Computed properties of Pt3AuGa4 (P4/mmm)

Pt3AuGa4 was built from Pt3AuZn4 (P4/mmm) by replacing Zn by Ga.

r2SCAN: meta-GGA DFT (VASP), gave the structure
PET-OMAD-S: machine-learned potential, relaxed for itself
BEEF-vdW: plane-wave DFT (VASP), relaxed for itself

Computing times, on virtual CPUs of a shared AMD EPYC server
Method | k-points | One run
r2SCAN (VASP) | 14×14×3 | 3.4 min on 6 CPUs
BEEF-vdW (VASP) | 14×14×3 | 2.8 min on 2 CPUs
PET-OMAD-S | n/a | under 1 s on 1 CPU
One run is the wall time to compute the 8-atom cell from scratch, at fixed geometry with those k-points, plus any analysis of its bands, orbitals and charges, which differs between methods.

The cell's proportions changed by 33% as it relaxed. A machine-learned potential finds that this structure, once disturbed, distorts and gains at least 105 meV per atom. BEEF-vdW is a GGA with nonlocal correlation for dispersion forces, fitted with surface chemistry in mind. The density of states is a broadened average over interpolated bands, and can be 20% or more from the value at the Fermi level itself.

data_Pt3AuGa4
_symmetry_space_group_name_H-M 'P4/mmm'
_symmetry_Int_Tables_number 123
_cell_length_a 3.213
_cell_length_b 3.213
_cell_length_c 11.921
_cell_angle_alpha 90
_cell_angle_beta 90
_cell_angle_gamma 90
loop_
_atom_site_label
_atom_site_fract_x
_atom_site_fract_y
_atom_site_fract_z
Ga1 0.5 0.5 0.1216
Ga2 0.5 0.5 0.3631
Pt1 0 0 0
Pt2 0 0 0.2408
Au1 0 0 0.5

Property | Method and value
Formation energy (eV/atom) | r2SCAN gives −0.374, PET-OMAD-S gives −0.381, BEEF-vdW gives −0.356
Volume per atom (Å³) | r2SCAN gives 15.39, PET-OMAD-S gives 15.20, BEEF-vdW gives 16.22
Bulk modulus (GPa) | PET-OMAD-S gives 153
Density of states at E_F (states/eV per atom) | r2SCAN gives 0.29, BEEF-vdW gives 0.36

It has no band gap in r2SCAN.

At 0 K, PET-OMAD-S finds it unstable, with imaginary vibration in a supercell of 32 atoms (down to 47i cm⁻¹).